Sr2Au2Sb (P4/mbm)

This crystal was built from Sr2Au2Bi (Cmmm) by relaxing it anew from a structure of space group P4/mbm, then replacing Bi by Sb.

Structure relaxed by r2SCAN in our DFT code. Also run on that structure: the hybrid HSE06 (our DFT code) and the hybrid HSEsol+SOC (our DFT code). Relaxed separately: PBEsol (our DFT code).

Computing times, on virtual CPUs of a shared AMD EPYC server
Method | k-points | One run
r2SCAN (our DFT code) | 4×4×8 | 62 s on 1 CPU
r2SCAN (VASP) | 4×4×8 | not given
PBEsol (our DFT code) | 4×4×8 | 44 s on 1 CPU
r2SCAN+SOC (our DFT code) | 4×4×8 | 52 s on 4 CPUs
HSE06 (our DFT code) | 4×4×8 | 45 s on 8 CPUs
HSEsol+SOC (our DFT code) | 4×4×8 | 3.1 min on 16 CPUs
One run is the wall time to compute the 10-atom cell from scratch, at fixed geometry with those k-points, plus any analysis of its bands, orbitals and charges, which differs between methods.

HSE06 tends to make a metal's bands too wide and its moments too large, so a GGA is often nearer to measurement. HSEsol+SOC tends to make a metal's bands too wide and its moments too large, so a GGA is often nearer to measurement. HSEsol is HSE06's screened hybrid on PBEsol in place of PBE. The density of states is a broadened average over interpolated bands, and can be 20% or more from the value at the Fermi level itself.

Property | Method and value
Formation energy (eV/atom) | r2SCAN gives −0.844, PBEsol gives −0.748
Volume per atom (Å³) | r2SCAN gives 27.71, PBEsol gives 26.63
Bulk modulus (GPa) | PBEsol gives 53
Density of states within 0.4 eV of E_F (states/eV per atom) | r2SCAN gives 0.40, HSE06 gives 0.33, PBEsol gives 0.43, HSEsol+SOC gives 0.35
Shear modulus (GPa) | PBEsol gives 22
Debye temperature from elasticity (K) | PBEsol gives 177

It has no band gap in r2SCAN. It has none in HSE06 or HSEsol+SOC either.

At 0 K, PBEsol finds no imaginary vibration at the zone centre, though the machine-learned potential PET-MAD-S 1.6 finds a vibration that is very soft or unstable.

data_Sr2Au2Sb
_symmetry_space_group_name_H-M 'P4/mbm'
_symmetry_Int_Tables_number 127
_cell_length_a 7.867
_cell_length_b 7.867
_cell_length_c 4.477
_cell_angle_alpha 90
_cell_angle_beta 90
_cell_angle_gamma 90
loop_
_atom_site_label
_atom_site_fract_x
_atom_site_fract_y
_atom_site_fract_z
Sr1 0.3187 0.1813 0
Au1 0.1228 0.3772 0.5
Sb1 0 0 0.5